Relaxed structures: ReRh5Ni2

Hydrostatic pressure was applied to ReRh5Ni2. The atoms and the lattice relaxed at each pressure.

ReRh5Ni2 (I4/mmm), spin-polarized, relaxed in PBEsol (VASP):
{"group": "I4/mmm", "cell": {"a": 3.785, "c": 14.415}, "sites": [["Ni", "4e", 0, 0, 0.2526], ["Re", "2a", 0, 0, 0], ["Rh", "2b", 0, 0, 0.5], ["Rh", "8g", 0, 0.5, 0.1278]]}

ReRh5Ni2 (I4/mmm), at 4 GPa, spin-polarized, relaxed in PBEsol (VASP):
{"group": "I4/mmm", "cell": {"a": 3.769, "c": 14.338}, "sites": [["Ni", "4e", 0, 0, 0.2525], ["Re", "2a", 0, 0, 0], ["Rh", "2b", 0, 0, 0.5], ["Rh", "8g", 0, 0.5, 0.1282]]}

ReRh5Ni2 (I4/mmm), at 8 GPa, spin-polarized, relaxed in PBEsol (VASP):
{"group": "I4/mmm", "cell": {"a": 3.755, "c": 14.266}, "sites": [["Ni", "4e", 0, 0, 0.2524], ["Re", "2a", 0, 0, 0], ["Rh", "2b", 0, 0, 0.5], ["Rh", "8g", 0, 0.5, 0.1285]]}

ReRh5Ni2 (I4/mmm), at 16 GPa, spin-polarized, relaxed in PBEsol (VASP):
{"group": "I4/mmm", "cell": {"a": 3.728, "c": 14.138}, "sites": [["Ni", "4e", 0, 0, 0.2523], ["Re", "2a", 0, 0, 0], ["Rh", "2b", 0, 0, 0.5], ["Rh", "8g", 0, 0.5, 0.1291]]}
